Relaxed structures: Hf2Ni2AlSb

In Hf2Ni2AlSb, one Hf atom in 8 was replaced by Sc, Zr or Nb. All runs used one cell of 24 atoms, in which the atoms and the lattice relaxed.

Hf2Ni2AlSb (Fdd2), relaxed in r2SCAN (our DFT code):
{"group": "Fdd2", "cell": {"a": 8.459, "b": 8.469, "c": 11.964}, "sites": [["Al", "8a", 0, 0, 0], ["Hf", "8a", 0, 0, 0.2436], ["Hf", "8a", 0, 0, 0.7564], ["Ni", "16b", 0.0017, 0.2517, 0.375], ["Sb", "8a", 0, 0, 0.5]]}

Hf2Ni2AlSb (Fdd2), relaxed in PBEsol (our DFT code):
{"group": "Fdd2", "cell": {"a": 8.415, "b": 8.426, "c": 11.895}, "sites": [["Al", "8a", 0, 0, 0], ["Hf", "8a", 0, 0, 0.2441], ["Hf", "8a", 0, 0, 0.7559], ["Ni", "16b", 0.0016, 0.2516, 0.375], ["Sb", "8a", 0, 0, 0.4999]]}

Hf2Ni2AlSb (Fdd2), relaxed in vdW-DF3-opt2 (Quantum ESPRESSO):
{"group": "Fdd2", "cell": {"a": 8.46, "b": 8.473, "c": 11.959}, "sites": [["Al", "8a", 0, 0, 0], ["Hf", "8a", 0, 0, 0.244], ["Hf", "8a", 0, 0, 0.756], ["Ni", "16b", 0.0025, 0.2526, 0.375], ["Sb", "8a", 0, 0, 0.4999]]}

Sc substituting for Hf in Hf2Ni2AlSb (Fdd2), 1 in 8, relaxed in r2SCAN (our DFT code):
24
Lattice="-3.0057 -2.9959 -6.0025 -3.0057 -2.9959 6.0025 -5.9857 5.966 0" pbc="T T T"
Ni -4.457 -1.481 -4.476
Ni -7.515 1.477 -4.506
Hf -8.988 2.968 -3.071
Al -2.999 -0.006 -2.999
Hf -6.004 -0.014 -2.92
Ni -7.505 -1.49 -1.501
Ni -10.49 1.451 -1.501
Ni -4.52 1.476 -1.512
Ni -7.464 4.477 -1.512
Hf -8.998 -0.019 -0.079
Sc -2.999 -0.006 -0.063
Sb -3.007 -2.981 -0.005
Al -11.991 -0.025 -0.003
Al -6.005 -0.013 -0.003
Sb -2.991 2.968 -0.005
Hf -6.005 -3.002 0.074
Hf -5.992 2.977 0.074
Ni -4.547 -1.528 1.527
Ni -7.475 1.481 1.497
Hf -6.002 -0.011 2.931
Sb -8.998 -0.019 2.98
Sb -2.999 -0.006 2.994
Al -5.992 2.977 2.996
Hf -8.986 2.971 3.082

Sc substituting for Hf in Hf2Ni2AlSb (Fdd2), 1 in 8, relaxed in PBEsol (our DFT code):
24
Lattice="-2.9883 -2.9783 -5.9662 -2.9883 -2.9783 5.9662 -5.955 5.9351 0" pbc="T T T"
Ni -4.436 -1.474 -4.451
Ni -7.473 1.471 -4.479
Al -2.983 -0.005 -2.98
Hf -8.94 2.955 -3.045
Hf -5.971 -0.013 -2.91
Ni -7.464 -1.482 -1.492
Ni -10.433 1.449 -1.492
Ni -4.493 1.469 -1.502
Ni -7.428 4.455 -1.502
Hf -8.949 -0.016 -0.073
Sc -2.983 -0.005 -0.057
Sb -2.99 -2.962 -0.003
Al -11.927 -0.02 -0.001
Al -5.97 -0.012 -0.001
Sb -2.976 2.952 -0.003
Hf -5.971 -2.984 0.065
Hf -5.96 2.962 0.065
Ni -4.518 -1.515 1.515
Ni -7.436 1.475 1.488
Hf -5.969 -0.009 2.921
Sb -8.949 -0.016 2.963
Sb -2.983 -0.005 2.974
Al -5.96 2.962 2.976
Hf -8.938 2.959 3.056

Sc substituting for Hf in Hf2Ni2AlSb (Fdd2), 1 in 8, relaxed in vdW-DF3-opt2 (Quantum ESPRESSO):
24
Lattice="-3.0085 -2.9984 -5.9982 -3.0085 -2.9984 5.9982 -5.9791 5.9589 0" pbc="T T T"
Ni -4.449 -1.487 -4.474
Ni -7.523 1.467 -4.503
Hf -8.985 2.958 -3.061
Al -2.999 -0.009 -2.995
Hf -6.005 -0.021 -2.922
Ni -7.506 -1.488 -1.5
Ni -1.482 -1.475 -1.508
Ni -10.488 1.431 -1.5
Ni -4.516 1.456 -1.508
Hf -8.997 -0.028 -0.073
Sc -2.999 -0.009 -0.056
Sb -3.01 -2.98 -0.006
Al -6 -0.021 -0.003
Sb -2.988 2.961 -0.006
Hf -6.008 -3.008 0.068
Hf -5.989 2.97 0.069
Ni -4.558 -1.531 1.524
Ni -7.463 1.474 1.495
Hf -6.001 -0.016 2.937
Sb -8.997 -0.028 2.976
Sb -2.999 -0.009 2.985
Al -5.989 2.97 2.993
Hf -8.981 2.963 3.076
Al -3.007 -2.997 5.995

Zr substituting for Hf in Hf2Ni2AlSb (Fdd2), 1 in 8, relaxed in r2SCAN (our DFT code):
24
Lattice="-2.9938 -2.9932 -5.9872 -2.9938 -2.9932 5.9872 -5.9931 5.9918 0" pbc="T T T"
Ni -4.465 -1.488 -4.484
Ni -7.51 1.501 -4.49
Hf -2.994 -2.993 -3.069
Sb -5.989 -2.992 -2.988
Hf -5.99 0.003 -2.917
Ni -7.489 -1.472 -1.498
Ni -1.493 -1.481 -1.5
Ni -10.482 1.48 -1.498
Ni -4.498 1.484 -1.5
Hf -8.986 0.004 -0.077
Zr -2.995 0.001 -0.076
Sb -8.984 -2.983 0.001
Al -11.97 0.006 0.001
Al -6.001 0.003 0.001
Sb -8.987 2.991 0.001
Hf -5.989 -2.992 0.073
Hf -5.992 2.997 0.076
Ni -4.519 -1.502 1.503
Ni -7.468 1.5 1.497
Hf -5.991 0.002 2.918
Al -5.989 -2.992 2.984
Sb -8.986 0.004 2.991
Al -5.992 2.997 2.992
Hf -2.995 -2.993 3.071

Zr substituting for Hf in Hf2Ni2AlSb (Fdd2), 1 in 8, relaxed in PBEsol (our DFT code):
24
Lattice="-2.978 -2.9771 -5.9514 -2.978 -2.9771 5.9514 -5.9621 5.9601 0" pbc="T T T"
Ni -4.444 -1.481 -4.458
Ni -7.469 1.494 -4.464
Sb -5.958 -2.976 -2.972
Hf -2.978 -2.977 -3.044
Hf -5.959 0.003 -2.906
Ni -7.45 -1.465 -1.489
Ni -1.485 -1.474 -1.491
Ni -10.428 1.475 -1.489
Ni -4.474 1.477 -1.491
Hf -8.939 0.005 -0.071
Zr -2.98 0.002 -0.069
Sb -8.937 -2.969 0.001
Al -11.91 0.006 0.001
Al -5.968 0.003 0.001
Sb -8.94 2.978 0.001
Hf -5.958 -2.976 0.067
Hf -5.961 2.982 0.07
Ni -4.493 -1.493 1.493
Ni -7.43 1.493 1.488
Hf -5.959 0.002 2.907
Al -5.958 -2.976 2.968
Hf -2.979 -2.977 3.046
Sb -8.939 0.005 2.974
Al -5.961 2.982 2.975

Zr substituting for Hf in Hf2Ni2AlSb (Fdd2), 1 in 8, relaxed in vdW-DF3-opt2 (Quantum ESPRESSO):
24
Lattice="-2.9941 -2.9929 -5.983 -2.9941 -2.9929 5.983 -5.9943 5.992 0" pbc="T T T"
Ni -4.456 -1.489 -4.482
Ni -7.521 1.501 -4.488
Hf -2.994 -2.993 -3.062
Sb -5.99 -2.991 -2.989
Hf -5.991 0.003 -2.92
Ni -7.49 -1.462 -1.497
Ni -1.493 -1.469 -1.499
Ni -10.484 1.471 -1.497
Ni -4.498 1.472 -1.499
Hf -8.987 0.005 -0.073
Zr -2.996 0.002 -0.071
Sb -8.985 -2.986 0.001
Al -11.975 0.007 0.001
Al -5.998 0.003 0.001
Sb -8.989 2.995 0.001
Hf -5.99 -2.991 0.068
Hf -5.993 2.998 0.071
Ni -4.529 -1.501 1.501
Ni -7.458 1.501 1.495
Hf -5.991 0.003 2.921
Al -5.99 -2.991 2.985
Sb -8.987 0.005 2.99
Al -5.993 2.998 2.99
Hf -2.994 -2.993 3.063

Zr substituting for Hf in Hf2Ni2AlSb (Fdd2), 1 in 8, relaxed in CAM-B3LYP (VASP):
24
Lattice="-2.9811 -2.9807 -5.9588 -2.9811 -2.9807 5.9588 -5.9759 5.9751 0" pbc="T T T"
Ni -4.445 -1.478 -4.462
Ni -7.487 1.502 -4.47
Hf -2.981 -2.98 -3.067
Sb -5.966 -2.977 -2.972
Hf -5.969 0.008 -2.891
Ni -7.461 -1.459 -1.491
Ni -1.484 -1.475 -1.495
Ni -10.447 1.479 -1.491
Ni -4.485 1.482 -1.495
Hf -8.954 0.01 -0.09
Zr -2.985 0.003 -0.088
Sb -8.95 -2.966 0.003
Al -11.928 0.014 0.001
Al -5.979 0.007 0.001
Sb -8.957 2.987 0.003
Hf -5.966 -2.977 0.085
Hf -5.973 2.991 0.087
Ni -4.505 -1.495 1.497
Ni -7.439 1.5 1.489
Hf -5.969 0.007 2.892
Al -5.966 -2.977 2.971
Sb -8.954 0.01 2.977
Al -5.973 2.991 2.978
Hf -2.982 -2.981 3.067

Nb substituting for Hf in Hf2Ni2AlSb (Fdd2), 1 in 8, relaxed in r2SCAN (our DFT code):
24
Lattice="-2.9846 -2.9859 -5.9682 -2.9846 -2.9859 5.9682 -5.963 5.9656 0" pbc="T T T"
Ni -4.481 -1.524 -4.51
Ni -7.476 1.488 -4.472
Hf -8.949 2.972 -3.057
Al -8.949 -0.005 -2.975
Al -2.983 -0.002 -2.983
Sb -5.965 2.981 -2.961
Hf -5.976 -0.01 -2.909
Ni -7.457 -1.479 -1.491
Ni -1.526 -1.437 -1.47
Ni -4.44 1.434 -1.47
Ni -10.441 1.47 -1.491
Hf -8.949 -0.005 -0.074
Nb -2.983 -0.002 -0.087
Sb -2.987 -2.976 -0.001
Al -5.955 -0.008 -0.003
Al -0.011 0.005 -0.003
Sb -2.979 2.973 -0.001
Hf -5.968 -2.987 0.069
Hf -5.965 2.981 0.085
Ni -4.469 -1.465 1.459
Ni -7.437 1.488 1.496
Hf -5.965 0.005 2.911
Sb -2.983 -0.002 2.974
Hf -8.938 2.987 3.059

Nb substituting for Hf in Hf2Ni2AlSb (Fdd2), 1 in 8, relaxed in PBEsol (our DFT code):
24
Lattice="-2.9692 -2.9699 -5.9347 -2.9692 -2.9699 5.9347 -5.9325 5.9339 0" pbc="T T T"
Ni -4.458 -1.514 -4.482
Ni -7.436 1.481 -4.448
Al -8.903 -0.004 -2.96
Al -2.968 -0.001 -2.966
Hf -8.902 2.957 -3.034
Hf -5.944 -0.009 -2.898
Sb -5.934 2.965 -2.946
Ni -7.419 -1.474 -1.482
Ni -1.516 -1.433 -1.462
Ni -4.42 1.43 -1.462
Ni -10.387 1.465 -1.482
Hf -8.903 -0.004 -0.069
Nb -2.968 -0.001 -0.08
Sb -2.971 -2.958 0
Al -5.924 -0.007 -0.002
Al -0.012 0.004 -0.002
Sb -2.964 2.955 0
Hf -5.937 -2.971 0.065
Hf -5.934 2.965 0.077
Ni -4.447 -1.459 1.453
Ni -7.401 1.48 1.487
Hf -5.935 0.004 2.9
Sb -2.968 -0.001 2.955
Hf -8.893 2.97 3.037

Nb substituting for Hf in Hf2Ni2AlSb (Fdd2), 1 in 8, relaxed in vdW-DF3-opt2 (Quantum ESPRESSO):
24
Lattice="-2.9849 -2.986 -5.9654 -2.9849 -2.986 5.9654 -5.9647 5.9668 0" pbc="T T T"
Ni -4.469 -1.521 -4.504
Ni -7.488 1.489 -4.471
Hf -8.951 2.974 -3.05
Al -8.951 -0.004 -2.974
Al -2.984 -0.001 -2.981
Sb -5.966 2.982 -2.96
Hf -5.977 -0.009 -2.912
Ni -7.459 -1.469 -1.489
Ni -1.524 -1.429 -1.47
Ni -4.443 1.426 -1.47
Ni -10.443 1.462 -1.489
Hf -8.951 -0.004 -0.071
Nb -2.984 -0.001 -0.082
Sb -2.987 -2.973 0
Al -5.954 -0.007 -0.003
Al -0.013 0.005 -0.003
Sb -2.98 2.97 0
Hf -5.968 -2.987 0.065
Hf -5.966 2.982 0.078
Ni -4.483 -1.467 1.461
Ni -7.429 1.489 1.494
Hf -5.966 0.005 2.915
Sb -2.984 -0.001 2.968
Hf -8.94 2.988 3.053
